Computed properties of BaSrBi2S5 (Cm)

BaSrBi2S5 was derived from Ba2Bi2S5 (C2/m) by replacing 50% of the Ba by Sr in an ordered pattern.

The geometry is from r2SCAN (our DFT code, 500 eV cutoff) under symmetry constraints. Single-point runs followed with the hybrid HSE06 (VASP). Values from PBEsol (our DFT code) follow a separate relaxation.

Computing times, on virtual CPUs of a shared Intel Xeon server
Method | k-points | One run
r2SCAN (our DFT code) | 5×5×4 | 2.7 min on 1 CPU
PBEsol (our DFT code) | 5×5×4 | 1.9 min on 1 CPU
r2SCAN+D3(BJ)-ATM (our DFT code) | 5×5×4 | 2 min on 1 CPU
HSE06 (VASP) | 3×3×2 | not given
DSH (VASP) | 3×3×2 | not given
One run is the wall time to compute the 9-atom cell from scratch, at fixed geometry with those k-points, plus any analysis of its bands, orbitals and charges, which differs between methods. One run of DSH (VASP) leaves out the run for its permittivity.

Spin-orbit coupling is left out of the properties listed below, though the crystal holds Bi. The formation energy's elemental references include the S8 molecule. A static permittivity above about 25 can be sensitive to the pseudopotential for Ba. Programs then differ by 10 to 40%, and two that agree can share an error.

Monoclinic, Cm (No. 8), with a = 14.464 Å, b = 5.316 Å, c = 8.481 Å, β = 125.4°
S 2a (0.9918, 0, 0.992), 2a (0.1301, 0, 0.502), 2a (0.8794, 0, 0.513), 2a (0.3560, 0, 0.080), 2a (0.6402, 0, 0.911)
Sr 2a (0.3835, 0, 0.742)
Ba 2a (0.6214, 0, 0.271)
Bi 2a (0.1093, 0, 0.802), 2a (0.8883, 0, 0.187)

At 0 K, r2SCAN finds no imaginary vibration at the zone centre. Its r2SCAN energy of mixing from Ba2Bi2S5 and Sr2Bi2S5 in the C2/m structure is +3 meV/atom.

Property | r2SCAN | HSE06 | PBEsol
Band gap (eV) | 1.71 | 2.06 | 1.36
Formation energy (eV/atom) | −1.279 | n/a | −1.141
Volume per atom (Å³) | 29.53 | n/a | 28.60
Mean static permittivity | 51.7 | n/a | 38.0
Bulk modulus (GPa) | n/a | n/a | 53

In r2SCAN the valence edge is mainly S p; the conduction edge is mainly Bi p. OFR2 in the program VASP has no result, as it failed a test of convergence.